Relaxed structures: MgZn6Se7

One point defect at a time was put into MgZn6Se7: Zn vacancy (site 3 of 6); Se vacancy (site 2 of 7); Se vacancy (site 6 of 7). The perfect cell has 42 atoms. Its lattice was held, and the atoms relaxed.

MgZn6Se7 (R3m), relaxed in r2SCAN+rVV10:
{"group": "R3m", "cell": {"a": 4.013, "c": 69.0}, "sites": [["Mg", "3a", 0, 0, 0.1427], ["Se", "3a", 0, 0, 0.1055], ["Se", "3a", 0, 0, 0.2506], ["Se", "3a", 0, 0, 0.3916], ["Se", "3a", 0, 0, 0.537], ["Se", "3a", 0, 0, 0.678], ["Se", "3a", 0, 0, 0.8233], ["Se", "3a", 0, 0, 0.9643], ["Zn", "3a", 0, 0, 0.286], ["Zn", "3a", 0, 0, 0.427], ["Zn", "3a", 0, 0, 0.5724], ["Zn", "3a", 0, 0, 0.7134], ["Zn", "3a", 0, 0, 0.8587], ["Zn", "3a", 0, 0, 0.9997]]}

A neutral Zn vacancy (site 3 of 6) in MgZn6Se7 (R3m), 42-atom cell, relaxed in r2SCAN:
41
Lattice="0 -6.9819 0 -6.0465 -3.4909 0 2.0155 -1.1636 -23.0956" pbc="T T T"
Se -2.016 -8.147 -20.644
Se -4.029 -4.656 -20.644
Se 0.001 -4.653 -20.644
Zn -4.03 -6.982 -19.825
Zn 0 -6.982 -19.83
Zn -2.015 -3.491 -19.825
Se -4.031 -6.982 -17.368
Se 0 -6.982 -17.37
Se -2.015 -3.491 -17.368
Zn -4.031 -9.31 -16.54
Zn -2.015 -5.818 -16.539
Zn 0 -2.327 -16.54
Se -4.031 -9.309 -14.091
Se -2.016 -5.818 -14.09
Se 0 -2.327 -14.091
Zn -2.016 -8.146 -13.254
Zn -4.032 -4.654 -13.253
Zn 0 -4.654 -13.254
Se -2.017 -8.146 -10.816
Se -4.033 -4.653 -10.815
Se -0.001 -4.653 -10.816
Mg -4.031 -6.98 -9.812
Mg -0.003 -6.98 -9.812
Mg -2.017 -3.492 -9.812
Se -3.995 -6.96 -7.241
Se -0.036 -6.961 -7.24
Se -2.016 -3.532 -7.241
Zn -4.031 -9.308 -6.544
Zn -0.001 -2.328 -6.544
Se -2.015 -5.819 -4.143
Se -4.03 -9.309 -4.049
Se 0 -2.328 -4.049
Zn -2.015 -8.097 -3.315
Zn -3.989 -4.679 -3.316
Zn -0.041 -4.679 -3.315
Se -2.015 -8.142 -0.817
Se -4.027 -4.657 -0.818
Se -0.003 -4.657 -0.817
Zn -4.03 -6.982 -0.02
Zn 0 -6.982 -0.02
Zn -2.015 -3.492 -0.02

A neutral Zn vacancy (site 3 of 6) in MgZn6Se7 (R3m), 42-atom cell, relaxed in PBEsol:
41
Lattice="0 -6.9431 0 -6.0129 -3.4715 0 2.0043 -1.1572 -22.9934" pbc="T T T"
Se -2.006 -8.101 -20.56
Se -4.007 -4.63 -20.56
Se 0 -4.627 -20.56
Zn -4.008 -6.943 -19.742
Zn 0 -6.943 -19.748
Zn -2.004 -3.472 -19.742
Se -4.008 -6.943 -17.294
Se 0 -6.943 -17.298
Se -2.004 -3.472 -17.294
Zn -4.009 -9.258 -16.47
Zn -2.003 -5.787 -16.468
Zn 0.001 -2.314 -16.47
Se -4.008 -9.258 -14.031
Se -2.004 -5.786 -14.028
Se 0.001 -2.314 -14.031
Zn -2.004 -8.102 -13.195
Zn -4.009 -4.628 -13.195
Zn 0.002 -4.629 -13.195
Se -2.004 -8.102 -10.77
Se -4.01 -4.628 -10.77
Se 0.001 -4.628 -10.77
Mg -4.006 -6.942 -9.737
Mg -0.002 -6.942 -9.738
Mg -2.004 -3.474 -9.737
Se -3.932 -6.898 -7.166
Se -0.078 -6.898 -7.165
Se -2.005 -3.56 -7.166
Zn -4.009 -9.257 -6.52
Zn -0.001 -2.314 -6.52
Se -2.004 -5.786 -4.188
Se -4.009 -9.257 -4.033
Se -0.001 -2.315 -4.033
Zn -2.004 -8.039 -3.308
Zn -3.957 -4.658 -3.309
Zn -0.053 -4.659 -3.308
Se -2.005 -8.094 -0.826
Se -4.003 -4.632 -0.826
Se -0.006 -4.632 -0.826
Zn -4.01 -6.943 -0.027
Zn 0 -6.943 -0.027
Zn -2.005 -3.47 -0.027

A neutral Zn vacancy (site 3 of 6) in MgZn6Se7 (R3m), 42-atom cell, relaxed in r2SCAN+rVV10:
41
Lattice="0 -6.951 0 -6.0197 -3.4755 0 2.0066 -1.1585 -22.9999" pbc="T T T"
Se -2.008 -8.111 -20.564
Se -4.011 -4.635 -20.564
Se 0.001 -4.632 -20.564
Zn 0 -6.951 -19.752
Zn -4.012 -6.951 -19.746
Zn -2.006 -3.476 -19.746
Se -4.013 -6.951 -17.298
Se 0 -6.951 -17.302
Se -2.007 -3.476 -17.298
Zn -4.014 -9.268 -16.473
Zn -2.006 -5.793 -16.47
Zn 0 -2.316 -16.473
Se -4.014 -9.268 -14.033
Se -2.007 -5.792 -14.03
Se -0.001 -2.316 -14.033
Zn -2.007 -8.11 -13.195
Zn -4.015 -4.633 -13.195
Zn 0.001 -4.633 -13.195
Se -2.008 -8.112 -10.766
Se -4.018 -4.631 -10.765
Se 0.001 -4.631 -10.766
Mg -4.01 -6.947 -9.754
Mg -0.007 -6.947 -9.754
Mg -2.008 -3.48 -9.754
Se -3.951 -6.914 -7.189
Se -0.062 -6.915 -7.188
Se -2.007 -3.548 -7.189
Zn -4.013 -9.267 -6.519
Zn -0.001 -2.317 -6.519
Se -2.005 -5.793 -4.164
Se -4.012 -9.268 -4.032
Se 0.001 -2.318 -4.032
Zn -2.005 -8.055 -3.309
Zn -3.965 -4.662 -3.31
Zn -0.047 -4.663 -3.309
Se -2.006 -8.104 -0.823
Se -4.007 -4.638 -0.823
Se -0.004 -4.637 -0.823
Zn -4.013 -6.952 -0.026
Zn 0.002 -6.952 -0.026
Zn -2.006 -3.475 -0.026

A neutral Se vacancy (site 2 of 7) in MgZn6Se7 (R3m), 42-atom cell, relaxed in r2SCAN:
41
Lattice="0 -6.9819 0 -6.0465 -3.4909 0 2.0155 -1.1636 -23.0956" pbc="T T T"
Se -1.957 -8.171 -20.653
Se -3.957 -4.697 -20.719
Se 0.051 -4.692 -20.653
Zn -3.978 -7 -19.839
Zn 0.072 -7.023 -19.845
Zn -1.973 -3.528 -19.839
Se -4.023 -6.985 -17.383
Se 0.015 -6.991 -17.385
Se -2.008 -3.496 -17.383
Zn -4.025 -9.311 -16.549
Zn -2.01 -5.822 -16.55
Zn 0.005 -2.331 -16.549
Se -4.065 -9.283 -14.093
Se -2.061 -5.792 -14.09
Se -0.039 -2.311 -14.093
Zn -2.05 -8.116 -13.26
Zn -4.088 -4.622 -13.254
Zn -0.042 -4.639 -13.26
Se -2.093 -8.093 -10.806
Se -4.173 -4.572 -10.797
Se -0.084 -4.614 -10.806
Mg -4.114 -6.91 -9.862
Mg -2.119 -3.455 -9.862
Mg -0.138 -6.902 -9.728
Se -4.16 -6.845 -7.286
Se -2.198 -3.448 -7.286
Se -0.287 -6.816 -7.111
Zn -4.193 -9.184 -6.574
Zn -0.19 -2.249 -6.574
Zn -2.329 -5.637 -5.953
Se -4.036 -9.383 -4.102
Se 0.062 -2.286 -4.102
Zn -3.433 -5 -3.784
Zn -5.629 -7.912 -3.124
Zn -2.009 -1.642 -3.124
Se -3.864 -4.751 -1.063
Se -5.961 -8.202 -0.778
Se -1.924 -1.21 -0.778
Zn -5.835 -3.613 -0.11
Zn -3.94 -6.957 -0.003
Zn -1.992 -3.582 -0.003

A neutral Se vacancy (site 2 of 7) in MgZn6Se7 (R3m), 42-atom cell, relaxed in PBEsol:
41
Lattice="0 -6.9431 0 -6.0129 -3.4715 0 2.0043 -1.1572 -22.9934" pbc="T T T"
Se -1.954 -8.122 -20.569
Se -3.941 -4.668 -20.635
Se 0.044 -4.662 -20.569
Zn -3.963 -6.958 -19.758
Zn 0.066 -6.981 -19.766
Zn -1.968 -3.504 -19.758
Se 0.013 -6.95 -17.317
Se -4.003 -6.945 -17.314
Se -1.999 -3.475 -17.314
Zn -4.005 -9.258 -16.484
Zn -2 -5.788 -16.486
Zn 0.003 -2.317 -16.484
Se -4.038 -9.234 -14.041
Se -2.046 -5.762 -14.037
Se -0.035 -2.301 -14.041
Zn -2.033 -8.074 -13.212
Zn -4.06 -4.599 -13.205
Zn -0.037 -4.617 -13.212
Se -2.069 -8.056 -10.772
Se -0.071 -4.595 -10.772
Se -4.145 -4.55 -10.763
Mg -4.077 -6.877 -9.805
Mg -2.096 -3.446 -9.805
Mg -0.129 -6.868 -9.666
Se -4.123 -6.802 -7.225
Se -2.184 -3.443 -7.225
Se -0.293 -6.774 -7.052
Zn -4.168 -9.135 -6.528
Zn -0.186 -2.238 -6.528
Zn -2.306 -5.612 -5.897
Se -4.021 -9.352 -4.075
Se 0.076 -2.256 -4.075
Zn -3.406 -4.977 -3.729
Zn -5.624 -7.876 -3.12
Zn -2.005 -1.606 -3.12
Se -3.849 -4.721 -1.072
Se -5.937 -8.153 -0.774
Se -1.921 -1.197 -0.774
Zn -5.811 -3.588 -0.115
Zn -3.928 -6.915 -0.011
Zn -1.988 -3.555 -0.011

A neutral Se vacancy (site 2 of 7) in MgZn6Se7 (R3m), 42-atom cell, relaxed in r2SCAN+rVV10:
41
Lattice="0 -6.951 0 -6.0197 -3.4755 0 2.0066 -1.1585 -22.9999" pbc="T T T"
Se -1.956 -8.132 -20.576
Se -3.945 -4.674 -20.642
Se 0.044 -4.666 -20.576
Zn -3.967 -6.966 -19.762
Zn 0.066 -6.989 -19.772
Zn -1.97 -3.508 -19.762
Se -4.008 -6.953 -17.316
Se 0.012 -6.958 -17.32
Se -2.002 -3.479 -17.316
Zn -4.01 -9.269 -16.484
Zn -2.002 -5.795 -16.484
Zn 0.002 -2.319 -16.484
Se -4.046 -9.243 -14.038
Se -2.051 -5.767 -14.033
Se -0.038 -2.301 -14.038
Zn -2.039 -8.082 -13.205
Zn -4.067 -4.603 -13.199
Zn -0.04 -4.619 -13.205
Se -2.078 -8.064 -10.76
Se -4.15 -4.555 -10.751
Se -0.076 -4.595 -10.76
Mg -4.086 -6.882 -9.806
Mg -2.102 -3.447 -9.806
Mg -0.133 -6.874 -9.679
Se -4.118 -6.816 -7.237
Se -2.176 -3.452 -7.237
Se -0.28 -6.789 -7.073
Zn -4.163 -9.152 -6.538
Zn -0.176 -2.245 -6.538
Zn -2.29 -5.629 -5.891
Se -4.023 -9.357 -4.079
Se 0.072 -2.264 -4.079
Zn -3.399 -4.988 -3.723
Zn -5.655 -7.9 -3.139
Zn -2.006 -1.579 -3.139
Se -3.855 -4.725 -1.067
Se -5.948 -8.162 -0.787
Se -1.925 -1.195 -0.787
Zn -5.822 -3.59 -0.118
Zn -3.934 -6.925 -0.013
Zn -1.989 -3.557 -0.013

A neutral Se vacancy (site 6 of 7) in MgZn6Se7 (R3m), 42-atom cell, relaxed in r2SCAN:
41
Lattice="0 -6.9819 0 -6.0465 -3.4909 0 2.0155 -1.1636 -23.0956" pbc="T T T"
Zn 1.892 -8.103 -23.035
Zn -0.099 -4.569 -23.035
Zn -2.184 -8.048 -22.925
Se -4.192 -4.618 -20.587
Se -0.112 -4.534 -20.587
Se -2.274 -7.996 -20.44
Zn -0.143 -6.872 -19.895
Zn -2.182 -3.422 -19.895
Zn -4.315 -6.818 -19.294
Se 0.016 -7.072 -17.421
Se -1.93 -3.46 -17.421
Zn 0.631 -2.692 -17.114
Zn -4.003 -9.804 -16.443
Zn -1.573 -5.595 -16.443
Se 0.197 -2.441 -14.384
Se -3.914 -9.372 -14.099
Se -1.903 -5.888 -14.099
Zn -1.776 -8.284 -13.442
Zn -3.981 -4.762 -13.319
Zn 0.118 -4.644 -13.319
Se -1.922 -8.199 -10.96
Se -3.962 -4.703 -10.876
Se 0.077 -4.69 -10.876
Mg -3.933 -7.038 -9.922
Mg 0.055 -7.03 -9.917
Mg -1.947 -3.515 -9.917
Se -4.052 -6.97 -7.332
Se -0.027 -6.968 -7.33
Se -2.041 -3.475 -7.33
Zn -4.061 -9.292 -6.48
Zn -2.045 -5.801 -6.48
Zn -0.03 -2.31 -6.478
Se -4.102 -9.273 -4.028
Se -2.082 -5.774 -4.028
Se -0.078 -2.282 -4.021
Zn -2.105 -8.094 -3.188
Zn -4.105 -4.619 -3.197
Zn -0.067 -4.608 -3.197
Se -2.172 -8.055 -0.728
Se -4.137 -4.59 -0.74
Se -0.109 -4.595 -0.74

A neutral Se vacancy (site 6 of 7) in MgZn6Se7 (R3m), 42-atom cell, relaxed in PBEsol:
41
Lattice="0 -6.9431 0 -6.0129 -3.4715 0 2.0043 -1.1572 -22.9934" pbc="T T T"
Zn 1.888 -8.064 -22.923
Zn -0.09 -4.546 -22.923
Zn -2.166 -8.007 -22.817
Se -4.164 -4.603 -20.485
Se -0.1 -4.507 -20.485
Se -2.263 -7.951 -20.346
Zn -0.139 -6.837 -19.802
Zn -2.166 -3.404 -19.802
Zn -4.278 -6.787 -19.205
Se 0.008 -7.055 -17.349
Se -1.904 -3.422 -17.349
Zn 0.64 -2.684 -17.022
Zn -3.988 -9.725 -16.394
Zn -1.589 -5.57 -16.394
Se 0.192 -2.425 -14.352
Se -3.899 -9.315 -14.051
Se -1.9 -5.852 -14.051
Zn -1.771 -8.235 -13.409
Zn -3.965 -4.729 -13.283
Zn 0.109 -4.616 -13.283
Se -1.914 -8.152 -10.942
Se -3.945 -4.674 -10.852
Se 0.071 -4.661 -10.852
Mg -3.912 -6.999 -9.879
Mg 0.049 -6.989 -9.87
Mg -1.94 -3.491 -9.87
Se -4.034 -6.929 -7.286
Se -0.03 -6.927 -7.282
Se -2.033 -3.453 -7.282
Zn -4.041 -9.238 -6.44
Zn -2.037 -5.767 -6.44
Zn -0.032 -2.296 -6.437
Se -4.077 -9.224 -3.998
Se -2.067 -5.744 -3.998
Se -0.075 -2.271 -3.99
Zn -2.089 -8.051 -3.163
Zn -4.078 -4.595 -3.172
Zn -0.064 -4.585 -3.172
Se -2.155 -8.013 -0.714
Se -4.106 -4.567 -0.727
Se -0.102 -4.575 -0.727

A neutral Se vacancy (site 6 of 7) in MgZn6Se7 (R3m), 42-atom cell, relaxed in r2SCAN+rVV10:
41
Lattice="0 -6.951 0 -6.0197 -3.4755 0 2.0066 -1.1585 -22.9999" pbc="T T T"
Zn 1.892 -8.076 -22.927
Zn -0.086 -4.551 -22.927
Zn -2.169 -8.016 -22.824
Se -4.162 -4.616 -20.487
Se -0.09 -4.515 -20.487
Se -2.259 -7.964 -20.351
Zn -0.133 -6.849 -19.811
Zn -2.161 -3.411 -19.811
Zn -4.27 -6.802 -19.18
Se 0.008 -7.055 -17.349
Se -1.913 -3.431 -17.349
Zn 0.644 -2.689 -17.002
Zn -3.994 -9.705 -16.41
Zn -1.619 -5.591 -16.41
Se 0.187 -2.425 -14.338
Se -3.908 -9.32 -14.058
Se -1.909 -5.858 -14.058
Zn -1.782 -8.239 -13.402
Zn -3.971 -4.73 -13.28
Zn 0.104 -4.623 -13.28
Se -1.919 -8.16 -10.929
Se -3.952 -4.677 -10.843
Se 0.068 -4.666 -10.843
Mg -3.921 -7.004 -9.887
Mg 0.048 -6.995 -9.877
Mg -1.944 -3.495 -9.877
Se -4.036 -6.938 -7.303
Se -0.028 -6.937 -7.299
Se -2.033 -3.458 -7.299
Zn -4.043 -9.25 -6.45
Zn -2.037 -5.775 -6.45
Zn -0.03 -2.3 -6.446
Se -4.081 -9.234 -4.007
Se -2.07 -5.751 -4.007
Se -0.074 -2.274 -3.998
Zn -2.091 -8.061 -3.167
Zn -4.082 -4.601 -3.177
Zn -0.063 -4.591 -3.177
Se -2.157 -8.023 -0.717
Se -4.108 -4.572 -0.729
Se -0.101 -4.583 -0.729
